Relaxed structures: Ag2TlBiCl6

One point defect at a time was put into Ag2TlBiCl6: Ag vacancy (site 1 of 2); Bi-on-Ag antisite (site 1 of 2); Ag vacancy (site 2 of 2). The perfect cell has 30 atoms. Its lattice was held, and the atoms relaxed.

Ag2TlBiCl6 (R3), relaxed in r2SCAN:
{"group": "R3", "cell": {"a": 7.156, "c": 19.179}, "sites": [["Ag", "3a", 0, 0, 0.1949], ["Ag", "3a", 0, 0, 0.719], ["Bi", "3a", 0, 0, 0.521], ["Cl", "9b", 0.0103, 0.3352, 0.7842], ["Cl", "9b", 0.0907, 0.7406, 0.2777], ["Tl", "3a", 0, 0, 0.9989]]}

A neutral Ag vacancy (site 1 of 2) in Ag2TlBiCl6 (R3), 30-atom cell, spin-polarized, relaxed in r2SCAN:
29
Lattice="-3.5781 6.1975 0 7.1562 0 0 0 0 -19.1786" pbc="T T T"
Cl 1.277 2.511 -17.997
Cl -2.042 3.836 -17.997
Cl 0.765 6.048 -17.997
Ag 3.578 2.066 -16.572
Bi 0 4.132 -16.304
Cl 2.37 0.139 -14.994
Cl 5.851 1.982 -14.994
Cl 2.514 4.076 -14.994
Ag 0 0 -13.766
Tl 3.578 2.066 -12.612
Cl 0.527 1.962 -11.742
Cl -2.143 4.76 -11.742
Cl 1.615 5.673 -11.742
Ag 0 4.132 -10.127
Bi 0 0 -9.949
Cl 2.562 0.051 -8.823
Cl 5.831 2.193 -8.823
Cl 2.341 3.953 -8.823
Ag 3.578 2.066 -7.361
Cl 5.056 0.659 -5.528
Cl 1.621 1.489 -5.528
Cl 4.057 4.049 -5.528
Tl 0 4.132 -4.911
Bi 3.578 2.066 -3.815
Cl -1.216 2.346 -2.348
Cl 2.154 3.971 -2.348
Cl -0.939 6.078 -2.348
Ag 0 4.132 -0.8
Tl 0 0 -0.702

A neutral Ag vacancy (site 1 of 2) in Ag2TlBiCl6 (R3), 30-atom cell, spin-polarized, relaxed in PBEsol:
29
Lattice="-3.5253 6.106 0 7.0506 0 0 0 0 -18.921" pbc="T T T"
Cl 1.288 2.489 -17.761
Cl -2.014 3.746 -17.761
Cl 0.726 5.977 -17.761
Ag 3.525 2.035 -16.346
Bi 0 4.071 -16.061
Cl 2.291 0.173 -14.808
Cl 5.755 1.898 -14.808
Cl 2.529 4.035 -14.808
Ag 0 0 -13.524
Tl 3.525 2.035 -12.48
Cl 0.516 1.95 -11.619
Cl -2.095 4.685 -11.619
Cl 1.579 5.578 -11.619
Ag 0 4.071 -10.02
Bi 0 0 -9.802
Cl 2.544 0.046 -8.721
Cl 5.739 2.18 -8.721
Cl 2.293 3.879 -8.721
Ag 3.525 2.035 -7.259
Cl 4.973 0.618 -5.48
Cl 1.573 1.49 -5.48
Cl 4.029 3.998 -5.48
Tl 0 4.071 -4.743
Bi 3.525 2.035 -3.763
Cl -1.182 2.289 -2.285
Cl 2.134 3.938 -2.285
Cl -0.952 5.985 -2.285
Ag 0 4.071 -0.772
Tl 0 0 -0.647

A neutral Ag vacancy (site 2 of 2) in Ag2TlBiCl6 (R3), 30-atom cell, spin-polarized, relaxed in r2SCAN:
29
Lattice="-3.5781 6.1975 0 7.1562 0 0 0 0 -19.1786" pbc="T T T"
Tl 0 0 -19.069
Cl 1.474 2.647 -18.319
Cl -2.022 3.598 -18.319
Cl 0.549 6.15 -18.319
Ag 3.578 2.066 -16.674
Bi 0 4.132 -16.417
Cl 2.509 0.039 -15.176
Cl 5.868 2.154 -15.176
Cl 2.357 4.005 -15.176
Tl 3.578 2.066 -12.878
Cl 0.694 1.985 -11.522
Cl -2.206 4.604 -11.522
Cl 1.512 5.806 -11.522
Bi 0 0 -9.974
Ag 0 4.132 -10.03
Cl -1.223 2.203 -8.518
Cl 2.281 4.037 -8.518
Cl -1.058 6.155 -8.518
Ag 3.578 2.066 -7.369
Tl 0 4.132 -6.282
Cl 4.993 0.621 -5.283
Cl 1.62 1.563 -5.283
Cl 4.122 4.013 -5.283
Ag 0 0 -3.746
Bi 3.578 2.066 -3.542
Cl -1.006 2.092 -2.343
Cl 2.269 4.28 -2.343
Cl -1.263 6.022 -2.343
Ag 0 4.132 -0.912

A neutral Ag vacancy (site 2 of 2) in Ag2TlBiCl6 (R3), 30-atom cell, spin-polarized, relaxed in PBEsol:
29
Lattice="-3.5253 6.106 0 7.0506 0 0 0 0 -18.921" pbc="T T T"
Tl 0 0 -18.85
Cl 1.463 2.6 -18.092
Cl -2.005 3.539 -18.092
Cl 0.542 6.073 -18.092
Ag 3.525 2.035 -16.446
Bi 0 4.071 -16.212
Cl 2.466 0.068 -14.979
Cl 5.758 2.102 -14.979
Cl 2.351 3.936 -14.979
Tl 3.525 2.035 -12.728
Cl 0.712 1.97 -11.346
Cl -2.176 4.504 -11.346
Cl 1.463 5.738 -11.346
Ag 0 4.071 -9.903
Bi 0 0 -9.792
Cl -1.226 2.192 -8.391
Cl 2.24 3.948 -8.391
Cl -1.014 6.072 -8.391
Ag 3.525 2.035 -7.219
Tl 0 4.071 -6.22
Cl 4.932 0.608 -5.224
Cl 1.585 1.53 -5.224
Cl 4.058 3.968 -5.224
Ag 0 0 -3.711
Bi 3.525 2.035 -3.468
Cl -0.964 2.059 -2.314
Cl 2.225 4.241 -2.314
Cl -1.26 5.912 -2.314
Ag 0 4.071 -0.89
